Relaxed structures: Zr2Sn3S2Se8

In Zr2Sn3S2Se8, every Zr atom was replaced by Ti, Ge or Hf. Each began in the structure of Zr2Sn3S2Se8, and the atoms and the lattice relaxed within its symmetry.

Zr2Sn3S2Se8 (P3m1), relaxed in rev-vdW-DF2 (VASP):
{"group": "P3m1", "cell": {"a": 3.796, "c": 30.372}, "sites": [["S", "1b", "1/3", "2/3", 0.05], ["S", "1b", "1/3", "2/3", 0.4497], ["Se", "1b", "1/3", "2/3", 0.251], ["Se", "1b", "1/3", "2/3", 0.6506], ["Se", "1b", "1/3", "2/3", 0.8548], ["Se", "1c", "2/3", "1/3", 0.1469], ["Se", "1c", "2/3", "1/3", 0.3486], ["Se", "1c", "2/3", "1/3", 0.5439], ["Se", "1c", "2/3", "1/3", 0.7481], ["Se", "1c", "2/3", "1/3", 0.9521], ["Sn", "1a", 0, 0, 0.4016], ["Sn", "1a", 0, 0, 0.5972], ["Sn", "1a", 0, 0, 0.8015], ["Zr", "1a", 0, 0, 0.0052], ["Zr", "1a", 0, 0, 0.1989]]}

Zr2Sn3S2Se8 (P3m1), relaxed in HSE06+D3 (VASP):
{"group": "P3m1", "cell": {"a": 3.769, "c": 31.394}, "sites": [["S", "1b", "1/3", "2/3", 0.048], ["S", "1b", "1/3", "2/3", 0.4461], ["Se", "1b", "1/3", "2/3", 0.2489], ["Se", "1b", "1/3", "2/3", 0.648], ["Se", "1b", "1/3", "2/3", 0.8518], ["Se", "1c", "2/3", "1/3", 0.1491], ["Se", "1c", "2/3", "1/3", 0.3511], ["Se", "1c", "2/3", "1/3", 0.5476], ["Se", "1c", "2/3", "1/3", 0.7514], ["Se", "1c", "2/3", "1/3", 0.954], ["Sn", "1a", 0, 0, 0.401], ["Sn", "1a", 0, 0, 0.5977], ["Sn", "1a", 0, 0, 0.8016], ["Zr", "1a", 0, 0, 0.0047], ["Zr", "1a", 0, 0, 0.199]]}

Ti2Sn3S2Se8 (P3m1), relaxed in rev-vdW-DF2 (VASP):
{"group": "P3m1", "cell": {"a": 3.713, "c": 30.148}, "sites": [["S", "1b", "1/3", "2/3", 0.05], ["S", "1b", "1/3", "2/3", 0.4452], ["Se", "1b", "1/3", "2/3", 0.2434], ["Se", "1b", "1/3", "2/3", 0.6522], ["Se", "1b", "1/3", "2/3", 0.862], ["Se", "1c", "2/3", "1/3", 0.146], ["Se", "1c", "2/3", "1/3", 0.3415], ["Se", "1c", "2/3", "1/3", 0.543], ["Se", "1c", "2/3", "1/3", 0.7527], ["Se", "1c", "2/3", "1/3", 0.9589], ["Sn", "1a", 0, 0, 0.3959], ["Sn", "1a", 0, 0, 0.5976], ["Sn", "1a", 0, 0, 0.8073], ["Ti", "1a", 0, 0, 0.0096], ["Ti", "1a", 0, 0, 0.1946]]}

Ge2Sn3S2Se8 (P3m1), relaxed in rev-vdW-DF2 (VASP):
{"group": "P3m1", "cell": {"a": 3.759, "c": 29.594}, "sites": [["Ge", "1a", 0, 0, 0.0148], ["Ge", "1a", 0, 0, 0.1873], ["S", "1b", "1/3", "2/3", 0.0604], ["S", "1b", "1/3", "2/3", 0.4439], ["Se", "1b", "1/3", "2/3", 0.2373], ["Se", "1b", "1/3", "2/3", 0.6526], ["Se", "1b", "1/3", "2/3", 0.8645], ["Se", "1c", "2/3", "1/3", 0.1372], ["Se", "1c", "2/3", "1/3", 0.3392], ["Se", "1c", "2/3", "1/3", 0.5423], ["Se", "1c", "2/3", "1/3", 0.7541], ["Se", "1c", "2/3", "1/3", 0.9656], ["Sn", "1a", 0, 0, 0.3942], ["Sn", "1a", 0, 0, 0.5973], ["Sn", "1a", 0, 0, 0.8093]]}

Ge2Sn3S2Se8 (P3m1), relaxed in HSE06+D3 (VASP):
{"group": "P3m1", "cell": {"a": 3.687, "c": 31.234}, "sites": [["Ge", "1a", 0, 0, 0.0078], ["Ge", "1a", 0, 0, 0.1949], ["S", "1b", "1/3", "2/3", 0.0494], ["S", "1b", "1/3", "2/3", 0.4432], ["Se", "1b", "1/3", "2/3", 0.2413], ["Se", "1b", "1/3", "2/3", 0.6491], ["Se", "1b", "1/3", "2/3", 0.8571], ["Se", "1c", "2/3", "1/3", 0.1486], ["Se", "1c", "2/3", "1/3", 0.3458], ["Se", "1c", "2/3", "1/3", 0.5464], ["Se", "1c", "2/3", "1/3", 0.7543], ["Se", "1c", "2/3", "1/3", 0.9619], ["Sn", "1a", 0, 0, 0.3969], ["Sn", "1a", 0, 0, 0.5977], ["Sn", "1a", 0, 0, 0.8056]]}

Hf2Sn3S2Se8 (P3m1), relaxed in rev-vdW-DF2 (VASP):
{"group": "P3m1", "cell": {"a": 3.78, "c": 30.502}, "sites": [["Hf", "1a", 0, 0, 0.0054], ["Hf", "1a", 0, 0, 0.1985], ["S", "1b", "1/3", "2/3", 0.0495], ["S", "1b", "1/3", "2/3", 0.4496], ["Se", "1b", "1/3", "2/3", 0.2497], ["Se", "1b", "1/3", "2/3", 0.6506], ["Se", "1b", "1/3", "2/3", 0.8548], ["Se", "1c", "2/3", "1/3", 0.1474], ["Se", "1c", "2/3", "1/3", 0.3485], ["Se", "1c", "2/3", "1/3", 0.544], ["Se", "1c", "2/3", "1/3", 0.7482], ["Se", "1c", "2/3", "1/3", 0.9533], ["Sn", "1a", 0, 0, 0.4016], ["Sn", "1a", 0, 0, 0.5972], ["Sn", "1a", 0, 0, 0.8016]]}

Ge2Sn3S2Se8 (P3m1), held on the lattice of Zr2Sn3S2Se8, relaxed in r2SCAN+D3(BJ) (VASP):
{"group": "P3m1", "cell": {"a": 3.783, "c": 30.696}, "sites": [["Ge", "1a", 0, 0, 0.0104], ["Ge", "1a", 0, 0, 0.1915], ["S", "1b", "1/3", "2/3", 0.0529], ["S", "1b", "1/3", "2/3", 0.4426], ["Se", "1b", "1/3", "2/3", 0.2387], ["Se", "1b", "1/3", "2/3", 0.6496], ["Se", "1b", "1/3", "2/3", 0.8591], ["Se", "1c", "2/3", "1/3", 0.1445], ["Se", "1c", "2/3", "1/3", 0.3443], ["Se", "1c", "2/3", "1/3", 0.5459], ["Se", "1c", "2/3", "1/3", 0.7554], ["Se", "1c", "2/3", "1/3", 0.964], ["Sn", "1a", 0, 0, 0.3959], ["Sn", "1a", 0, 0, 0.5977], ["Sn", "1a", 0, 0, 0.8072]]}

Ge2Sn3S2Se8 (P3m1), held on the lattice of Zr2Sn3S2Se8, relaxed in rev-vdW-DF2 (VASP):
{"group": "P3m1", "cell": {"a": 3.796, "c": 30.371}, "sites": [["Ge", "1a", 0, 0, 0.0187], ["Ge", "1a", 0, 0, 0.1832], ["S", "1b", "1/3", "2/3", 0.0634], ["S", "1b", "1/3", "2/3", 0.4413], ["Se", "1b", "1/3", "2/3", 0.2316], ["Se", "1b", "1/3", "2/3", 0.651], ["Se", "1b", "1/3", "2/3", 0.864], ["Se", "1c", "2/3", "1/3", 0.1344], ["Se", "1c", "2/3", "1/3", 0.3398], ["Se", "1c", "2/3", "1/3", 0.544], ["Se", "1c", "2/3", "1/3", 0.7568], ["Se", "1c", "2/3", "1/3", 0.9711], ["Sn", "1a", 0, 0, 0.3931], ["Sn", "1a", 0, 0, 0.5974], ["Sn", "1a", 0, 0, 0.8104]]}

Ge2Sn3S2Se8 (P3m1), held on the lattice of Zr2Sn3S2Se8, relaxed in HSE06+D3 (VASP):
{"group": "P3m1", "cell": {"a": 3.769, "c": 31.399}, "sites": [["Ge", "1a", 0, 0, 0.0086], ["Ge", "1a", 0, 0, 0.1942], ["S", "1b", "1/3", "2/3", 0.0493], ["S", "1b", "1/3", "2/3", 0.441], ["Se", "1b", "1/3", "2/3", 0.2397], ["Se", "1b", "1/3", "2/3", 0.6477], ["Se", "1b", "1/3", "2/3", 0.8572], ["Se", "1c", "2/3", "1/3", 0.1488], ["Se", "1c", "2/3", "1/3", 0.3458], ["Se", "1c", "2/3", "1/3", 0.5472], ["Se", "1c", "2/3", "1/3", 0.7566], ["Se", "1c", "2/3", "1/3", 0.9638], ["Sn", "1a", 0, 0, 0.3958], ["Sn", "1a", 0, 0, 0.5974], ["Sn", "1a", 0, 0, 0.8069]]}
